Crystal record: MgPbS2 (Pmc21)

MgPbS2 was built from MgHgS2 (Pmc21) by replacing Hg by Pb.

Structure relaxed by HSE06 in the program VASP. Relaxed separately: r2SCAN (VASP) and the machine-learned potential SevenNet-l3i5.

Computing times, on virtual CPUs of a shared Intel Xeon server
Method | k-points | One run
HSE06 (VASP) | 4×3×3 | 4.2 min on 6 CPUs
r2SCAN (VASP) | 7×4×4 | 4.6 min on 1 CPU
SCAN (VASP) | 7×4×4 | 7.3 min on 1 CPU
DD-RSH-CAM (VASP) | 4×2×2 | 2 min on 6 CPUs
HSE06+BSE (VASP) | 7×4×5 | 45 min on 16 CPUs
SevenNet-l3i5 | n/a | under 1 s on 1 CPU
One run is the wall time to compute the 8-atom cell from scratch, at fixed geometry with those k-points, plus any analysis of its bands, orbitals and charges, which differs between methods. One run of DD-RSH-CAM (VASP) leaves out the run for its permittivity. Semilocal runs correct the energies, forces and stresses of HSE06 (VASP) for a coarse k-mesh, and a single run's time leaves them out. The time of a method with +BSE in its name includes its semilocal bands and screening, but not the run whose gap it borrows.

The cell's proportions changed by 40% as it relaxed. A machine-learned potential finds that this structure, once disturbed, distorts and gains at least 29 meV per atom. Spin-orbit coupling is left out of the properties listed below, though the crystal holds Pb. The formation energy's elemental references include the S8 molecule. The HSE06 k-mesh is coarse, which can put its gap about 0.05 eV off.

Property | Method and value
Band gap (eV) | HSE06 gives 2.72, r2SCAN gives 2.13
Formation energy (eV/atom) | HSE06 gives −0.970, r2SCAN gives −1.073, SevenNet-l3i5 gives −0.906
Volume per atom (Å³) | HSE06 gives 28.16, r2SCAN gives 27.94, SevenNet-l3i5 gives 28.14
Harmonic-mean electron mass (m_e) | r2SCAN gives 0.635
Harmonic-mean hole mass (m_e) | r2SCAN gives 0.91
Highest TO phonon at Γ (cm⁻¹) | SevenNet-l3i5 gives 320

In HSE06 the gap is indirect; the valence edge is mainly S p. Local-orbital AM05 in the program SIESTA disagrees on the harmonic-mean hole mass, giving 1.17 m_e. Excitons were added by the Bethe-Salpeter equation (HSE06+BSE, in VASP), on r2SCAN bands moved rigidly to the gap of HSE06. In tests, such excitons' binding energies lay 10 to 90% above those of published calculations. The ions are held still. In a polar crystal their screening weakens the real binding, at times severalfold if it is well under 1 eV. The equation's k-mesh and limited bands can put its refractive index 5% off, or 10% near the absorption edge. HSE06's gap is often 1 to 3 eV too narrow in a wide-gap crystal, and about 1 eV in a thin film, which puts the excitons too low by as much, and an index up to 15% too high. In HSE06+BSE, the lowest direct exciton's binding energy is 0.50 eV, the lowest bright exciton's energy is 2.67 eV and the mean refractive index at 589 nm is 2.74. The binding energy counts from the smallest direct gap, and that exciton is bright.

At 0 K, PBEsol in the program VASP finds it unstable against strain.

data_MgPbS2
_symmetry_space_group_name_H-M 'Pmc21'
_symmetry_Int_Tables_number 26
_cell_length_a 4.106
_cell_length_b 8.901
_cell_length_c 6.165
_cell_angle_alpha 90
_cell_angle_beta 90
_cell_angle_gamma 90
loop_
_atom_site_label
_atom_site_fract_x
_atom_site_fract_y
_atom_site_fract_z
Mg1 0 0.1414 0.9887
S1 0 0.1274 0.3916
S2 0.5 0.7219 0.4056
Pb1 0.5 0.3208 0.4727